PtSeO3 (P21/m)

PtSeO3 was modelled from PdSeO3 (P21/m) by replacing Pd by Pt.

Structure relaxed by r2SCAN+rVV10 in the program VASP. Also run on that structure: the hybrid HSE06 (VASP) and mBEEF (VASP). Relaxed separately: rev-vdW-DF2 (VASP).

Computing times, on virtual CPUs of a shared Intel Xeon server
Method | k-points | One run
r2SCAN+rVV10 (VASP) | 6×4×4 | 5.7 min on 1 CPU
rev-vdW-DF2 (VASP) | 6×4×4 | 2.4 min on 1 CPU
mBEEF (VASP) | 6×4×4 | 4 min on 1 CPU
mBJ (VASP) | 6×4×4 | 5.8 min on 1 CPU
HSE06 (VASP) | 4×2×2 | 3.5 min on 12 CPUs
M06-SX (VASP) | 4×2×2 | 3.7 min on 12 CPUs
HSE06+BSE (VASP) | 7×4×4 | 20 min on 16 CPUs
One run is the wall time to compute the 10-atom cell from scratch, at fixed geometry with those k-points, plus any analysis of its bands, orbitals and charges, which differs between methods. The time of a method with +BSE in its name includes its semilocal bands and screening, but not the run whose gap it borrows.

The cell's proportions changed by 27% as it relaxed. Spin-orbit coupling is left out of the properties listed below, though the crystal holds Pt. mBEEF is a meta-GGA that was fitted to molecules, solids and adsorption together. mBEEF typically makes a semiconductor's gap 0.5 eV too narrow.

data_PtSeO3
_symmetry_space_group_name_H-M 'P21/m'
_symmetry_Int_Tables_number 11
_cell_length_a 4.12
_cell_length_b 6.807
_cell_length_c 5.175
_cell_angle_alpha 90
_cell_angle_beta 92.45
_cell_angle_gamma 90
loop_
_atom_site_label
_atom_site_fract_x
_atom_site_fract_y
_atom_site_fract_z
O1 0.2611 0.25 0.0533
O2 0.7335 0.0512 0.3084
Se1 0.4978 0.25 0.364
Pt1 0 0 0

Pt has 4 O at 2.01 to 2.03 Å; Se has 3 O at 1.70 to 1.84 Å.

At 0 K, rev-vdW-DF2 finds no imaginary vibration at the zone centre.

Property | r2SCAN+rVV10 | HSE06 | rev-vdW-DF2 | mBEEF
Band gap (eV) | 1.91 | 3.24 | 1.43 | 1.85
Formation energy (eV/atom) | −0.651 | n/a | −0.631 | n/a
Volume per atom (Å³) | 14.50 | n/a | 14.83 | n/a
Bulk modulus (GPa) | 37 | n/a | 31 | n/a
Harmonic-mean electron mass (m_e) | 1.424 | n/a | 1.439 | 1.573
Harmonic-mean hole mass (m_e) | 1.83 | n/a | 1.70 | 2.27

In r2SCAN+rVV10 the gap is indirect; the valence edge is mainly Pt d and O p. Local-orbital LDA in the program SIESTA has no result, as it relaxes the crystal to another structure. Excitons were added by the Bethe-Salpeter equation (HSE06+BSE, in VASP), on r2SCAN bands moved rigidly to the gap of HSE06. In tests, such excitons' binding energies lay 10 to 90% above those of published calculations. The ions are held still. In a polar crystal their screening weakens the real binding, at times severalfold if it is well under 1 eV. In HSE06+BSE, the lowest direct exciton's binding energy is 1.29 eV. The binding energy counts from the smallest direct gap, and that exciton is dark or weak.